Relaxed structures: SrTl

Biaxial strain was applied to SrTl in the (001) plane. Positive strain is tensile. The atoms and the rest of the lattice relaxed, so that the only stress is the imposed one.

SrTl (Pm-3m), -1.2% biaxial strain in the (001) plane, relaxed in PBEsol (VASP):
{"group": "P4/mmm", "cell": {"a": 3.976, "c": 4.062}, "sites": [["Sr", "1d", 0.5, 0.5, 0.5], ["Tl", "1a", 0, 0, 0]]}

SrTl (Pm-3m), +1.2% biaxial strain in the (001) plane, relaxed in PBEsol (VASP):
{"group": "P4/mmm", "cell": {"a": 4.072, "c": 3.991}, "sites": [["Sr", "1d", 0.5, 0.5, 0.5], ["Tl", "1a", 0, 0, 0]]}

SrTl (Pm-3m), +2.4% biaxial strain in the (001) plane, relaxed in PBEsol (VASP):
{"group": "P4/mmm", "cell": {"a": 4.121, "c": 3.955}, "sites": [["Sr", "1d", 0.5, 0.5, 0.5], ["Tl", "1a", 0, 0, 0]]}

SrTl (Pm-3m), +2.4% biaxial strain in the (001) plane, other dimensions held, relaxed in PBEsol (VASP):
{"group": "P4/mmm", "cell": {"a": 4.121, "c": 4.024}, "sites": [["Sr", "1d", 0.5, 0.5, 0.5], ["Tl", "1a", 0, 0, 0]]}
